Relaxed structures: Li2MgSnSe4

In Li2MgSnSe4, every Sn atom was replaced by Ti or Pb. Each began in the structure of Li2MgSnSe4, and the atoms and the lattice relaxed within its symmetry.

Li2MgSnSe4 (I-4), relaxed in r2SCAN+rVV10 (VASP):
{"group": "I-4", "cell": {"a": 5.945, "c": 11.499}, "sites": [["Li", "2a", 0, 0, 0], ["Li", "2d", 0, 0.5, 0.75], ["Mg", "2b", 0, 0, 0.5], ["Se", "8g", 0.2448, 0.7504, 0.1238], ["Sn", "2c", 0, 0.5, 0.25]]}

Li2MgTiSe4 (I-4), relaxed in HSE06 (our DFT code):
{"group": "I-4", "cell": {"a": 5.937, "c": 11.315}, "sites": [["Li", "2a", 0, 0, 0], ["Li", "2d", 0, 0.5, 0.75], ["Mg", "2b", 0, 0, 0.5], ["Se", "8g", 0.2336, 0.7354, 0.1308], ["Ti", "2c", 0, 0.5, 0.25]]}

Li2MgTiSe4 (I-4), relaxed in PBEsol (our DFT code):
{"group": "I-4", "cell": {"a": 5.898, "c": 11.236}, "sites": [["Li", "2a", 0, 0, 0], ["Li", "2d", 0, 0.5, 0.75], ["Mg", "2b", 0, 0, 0.5], ["Se", "8g", 0.2338, 0.7385, 0.131], ["Ti", "2c", 0, 0.5, 0.25]]}

Li2MgTiSe4 (I-4), relaxed in LDA (GPAW):
{"group": "I-4", "cell": {"a": 5.816, "c": 11.124}, "sites": [["Li", "2a", 0, 0, 0], ["Li", "2d", 0, 0.5, 0.75], ["Mg", "2b", 0, 0, 0.5], ["Se", "8g", 0.2345, 0.7406, 0.1308], ["Ti", "2c", 0, 0.5, 0.25]]}

Li2MgPbSe4 (I-4), relaxed in PBEsol (our DFT code):
{"group": "I-4", "cell": {"a": 5.968, "c": 11.686}, "sites": [["Li", "2a", 0, 0, 0], ["Li", "2d", 0, 0.5, 0.75], ["Mg", "2b", 0, 0, 0.5], ["Pb", "2c", 0, 0.5, 0.25], ["Se", "8g", 0.2396, 0.2524, 0.8798]]}

Li2MgPbSe4 (I-4), relaxed in r2SCAN (our DFT code):
{"group": "I-4", "cell": {"a": 6.007, "c": 11.753}, "sites": [["Li", "2a", 0, 0, 0], ["Li", "2d", 0, 0.5, 0.75], ["Mg", "2b", 0, 0, 0.5], ["Pb", "2c", 0, 0.5, 0.25], ["Se", "8g", 0.2431, 0.2525, 0.8794]]}

Li2MgPbSe4 (I-4), relaxed in LDA (GPAW):
{"group": "I-4", "cell": {"a": 5.882, "c": 11.569}, "sites": [["Li", "2a", 0, 0, 0], ["Li", "2d", 0, 0.5, 0.75], ["Mg", "2b", 0, 0, 0.5], ["Pb", "2c", 0, 0.5, 0.25], ["Se", "8g", 0.2378, 0.253, 0.8798]]}

Li2MgPbSe4 (I-4), relaxed in r2SCAN+rVV10 (VASP):
{"group": "I-4", "cell": {"a": 5.969, "c": 11.71}, "sites": [["Li", "2a", 0, 0, 0], ["Li", "2d", 0, 0.5, 0.75], ["Mg", "2b", 0, 0, 0.5], ["Pb", "2c", 0, 0.5, 0.25], ["Se", "8g", 0.2406, 0.2538, 0.8798]]}
